Orthorhombic Y2InN from first principles

The starting structure is a calculated one from the Alexandria database (agm002224421).

Our DFT code relaxed the cell in r2SCAN, with our DFT code's soft PAW datasets, plane waves to 500 eV, Gaussian smearing of 0.1 eV. That geometry also served for the hybrid HSE06 (our DFT code). A copy was also relaxed with PBEsol (our DFT code) and the machine-learned potential PET-MAD-S 1.6.

Computing times, on virtual CPUs of a shared AMD EPYC server
Method | k-points | One run
r2SCAN (our DFT code) | 11×8×11 | 2.2 min on 2 CPUs
r2SCAN (VASP) | 11×8×11 | not given
PBEsol (our DFT code) | 11×8×11 | 95 s on 2 CPUs
mBEEF (VASP) | 11×8×11 | not given
r2SCAN+SOC (our DFT code) | 11×8×11 | 92 s on 4 CPUs
HSE06 (our DFT code) | 10×8×10 | 56 s on 16 CPUs
HISS (our DFT code) | 10×8×10 | 56 s on 16 CPUs
PET-MAD-S 1.6 | n/a | under 1 s on 1 CPU
One run is the wall time to compute the 8-atom cell from scratch, at fixed geometry with those k-points, plus any analysis of its bands, orbitals and charges, which differs between methods.

HSE06 tends to make a metal's bands too wide and its moments too large, so a GGA is often nearer to measurement. The density of states is a broadened average over interpolated bands, and can be 20% or more from the value at the Fermi level itself.

data_Y2InN
_symmetry_space_group_name_H-M 'Cmcm'
_symmetry_Int_Tables_number 63
_cell_length_a 3.529
_cell_length_b 19.183
_cell_length_c 4.837
_cell_angle_alpha 90
_cell_angle_beta 90
_cell_angle_gamma 90
loop_
_atom_site_label
_atom_site_fract_x
_atom_site_fract_y
_atom_site_fract_z
N1 0 0.2993 0.25
Y1 0 0.1143 0.75
Y2 0 0.7118 0.25
In1 0 0.5434 0.25

Formation energy (eV/atom): r2SCAN gives −1.225, PBEsol gives −1.169, PET-MAD-S 1.6 gives −1.254
Volume per atom (Å³): r2SCAN gives 20.46, PBEsol gives 19.82, PET-MAD-S 1.6 gives 20.44
Bulk modulus (GPa): PBEsol gives 92, PET-MAD-S 1.6 gives 85
Density of states at E_F (states/eV per atom): r2SCAN gives 0.68, HSE06 gives 0.60, PBEsol gives 0.65
Shear modulus (GPa): PBEsol gives 62, PET-MAD-S 1.6 gives 62
Debye temperature from elasticity (K): PBEsol gives 377, PET-MAD-S 1.6 gives 378
Highest phonon at Γ (cm⁻¹): PBEsol gives 405, PET-MAD-S 1.6 gives 366

It has no band gap in r2SCAN, and the states at the Fermi level are mainly Y d. It has none in HSE06 or HISS either.

At 0 K, PBEsol finds no imaginary vibration at the zone centre.